Crystal record: Ge7C9 (P3m1)

This crystal was built from Ge7Si9 (P3m1; itself made from Si by substitution) by replacing Si by C.

Structure relaxed by r2SCAN in a DFT program. Also run on that structure: the hybrid HSE06. Relaxed separately: PBEsol.

Computing times, on virtual CPUs of a shared AMD EPYC server
Method | k-points | One run
r2SCAN | 9×9×1 | 34 s on 1 CPU
PBEsol | 9×9×1 | 17 s on 1 CPU
HSE06 | 5×5×1 | 64 s on 1 CPU
One run is the wall time to compute the 16-atom cell from scratch, at fixed geometry with those k-points, plus any analysis of its bands, orbitals and charges, which differs between methods.

A machine-learned potential finds that this structure, once disturbed, distorts and gains at least 107 meV per atom. The formation energy's elemental references include diamond-cubic C.

The crystal is trigonal (P3m1). Its primitive cell in fractional coordinates:
a, b, c = 3.147, 3.147, 21.254 Å; α, β, γ = 90°, 90°, 120°
C 0.6667 0.3333 0.0226
C 0.6667 0.3333 0.0975
C 0.6667 0.3333 0.2812
C 0 0 0.4083
C 0 0 0.4835
C 0 0 0.6351
C 0.6667 0.3333 0.6109
C 0.6667 0.3333 0.7624
C 0.6667 0.3333 0.8374
Ge 0 0 0.1325
Ge 0 0 0.2484
Ge 0.6667 0.3333 0.3741
Ge 0.6667 0.3333 0.5177
Ge 0 0 0.7282
Ge 0 0 0.8724
Ge 0 0 0.9877

Property | Method and value
Band gap (eV) | r2SCAN gives 0.00, HSE06 gives 0.24, PBEsol gives 0.00
Formation energy (eV/atom) | r2SCAN gives 0.649, PBEsol gives 0.668
Volume per atom (Å³) | r2SCAN gives 11.40, PBEsol gives 11.33
Bulk modulus (GPa) | PBEsol gives 183
Shear modulus (GPa) | PBEsol gives 135
Debye temperature from elasticity (K) | PBEsol gives 715

It has no band gap in r2SCAN.

At 0 K, PBEsol finds no imaginary vibration at the zone centre, though the machine-learned potential PET-OMat-S finds it unstable, with imaginary vibration in a supercell of 64 atoms (down to 228i cm⁻¹). In r2SCAN it is unstable against its elements.